Trigonal HfPt2Te6 from first principles

This crystal was modelled from HfPt2S6 (R-3; itself made from PtS2 by substitution) by replacing S by Te.

How was it computed?
Our DFT code relaxed the cell in r2SCAN+D3(BJ), with our DFT code's soft PAW datasets, plane waves to 500 eV, Gaussian smearing of 0.1 eV. A copy was also relaxed with the hybrid HSE06+D3(BJ) (VASP) and rVV10 (our DFT code).

Computing times, on virtual CPUs of a shared AMD EPYC server
Method | k-points | One run
r2SCAN+D3(BJ) (our DFT code) | 7×7×7 | 2.6 min on 1 CPU
r2SCAN+D3(BJ) (VASP) | 7×7×7 | not given
rVV10 (our DFT code) | 7×7×7 | 1.7 min on 1 CPU
HSE06+D3(BJ) (VASP) | 3×3×3 | not given
One run is the wall time to compute the 9-atom cell from scratch, at fixed geometry with those k-points, plus any analysis of its bands, orbitals and charges, which differs between methods. Semilocal runs correct the energies, forces and stresses of HSE06+D3(BJ) (VASP) for a coarse k-mesh, and a single run's time leaves them out.

A machine-learned potential finds that this structure, once disturbed, distorts and gains at least 18 meV per atom. Spin-orbit coupling is left out of the properties listed below, though the crystal holds Pt and Te. HSE06+D3(BJ) (VASP): In tests on layered crystals, this functional made a layer's own lattice about 1% too small, and put the layers about 3% too close. The HSE06+D3(BJ) k-mesh is coarse, which can put its gap about 0.05 eV off.

What does the calculation predict?
Property | r2SCAN+D3(BJ) | HSE06+D3(BJ) | rVV10
Band gap (eV) | 0.16 | 0.00 | 0.00
Formation energy (eV/atom) | −0.496 | −0.522 | −0.380
Volume per atom (Å³) | 28.98 | 25.59 | 29.27
Bulk modulus (GPa) | n/a | n/a | 34

r2SCAN+D3(BJ)-ATM in our DFT code has no result, as its electronic state failed the program's own checks.

What is known of its stability?
At 0 K, r2SCAN+D3(BJ) finds it unstable, with imaginary vibration at the zone centre (down to 59i cm⁻¹).

Where are the atoms?
data_HfPt2Te6
_symmetry_space_group_name_H-M 'R-3'
_symmetry_Int_Tables_number 148
_cell_length_a 6.815
_cell_length_b 6.815
_cell_length_c 19.452
_cell_angle_alpha 90
_cell_angle_beta 90
_cell_angle_gamma 120
loop_
_atom_site_label
_atom_site_fract_x
_atom_site_fract_y
_atom_site_fract_z
Te1 0.0184 0.3301 0.2524
Hf1 0 0 0
Pt1 0 0 0.3345